Relaxed structures: WTeS

The amount of In in WTeS was varied, by putting it in place of one W atom (site 2 of 2) in cells of 24 and 12 atoms. In each cell the atoms and the lattice relaxed.

In substituting for W (site 2 of 2) in WTeS (C2/m), 12.5% In, relaxed in PBE+D3(BJ) (VASP):
24
Lattice="-3.3683 5.7212 -0.3176 -3.3691 -5.7217 0.3165 1.6868 2.1445 13.4068" pbc="T T T"
Te -1.683 0.75 1.311
Te -5.052 0.725 1.463
S -3.192 3.516 1.681
S -3.543 -2.206 1.996
W -3.347 1.783 3.336
In -1.685 -1.274 3.408
W -5.052 -1.106 3.487
W -3.389 -3.937 3.653
S -1.682 0.849 4.792
S -5.052 0.912 4.788
Te -3.193 3.71 5.344
Te -3.542 -2.01 5.66
Te -3.367 1.247 8.071
Te 0.002 1.25 8.074
S -1.681 4.153 8.45
S -1.684 -1.58 8.749
W -1.682 6.149 9.765
W -3.366 3.266 9.926
W 0.001 3.268 9.934
W -1.684 0.418 10.073
S -3.363 1.445 11.483
S -0.004 1.443 11.481
Te -1.688 4.341 11.813
Te -1.679 -1.385 12.128

In substituting for W (site 2 of 2) in WTeS (C2/m), 25% In, relaxed in PBE+D3(BJ) (VASP):
12
Lattice="-3.35 0 0 0 5.8532 -0.5332 1.675 -1.6959 -13.5317" pbc="T T T"
Te 0 -0.823 -12.36
S -1.675 2.128 -12.05
W -1.675 0.172 -10.508
In 0 2.648 -10.275
S 0 -0.84 -9.032
Te -1.675 1.765 -7.992
Te -1.675 4.932 -5.814
S 0 2.048 -4.994
W 0 4.128 -3.783
W -1.675 1.19 -3.485
S -1.675 5.23 -2.443
Te 0 2.366 -1.653
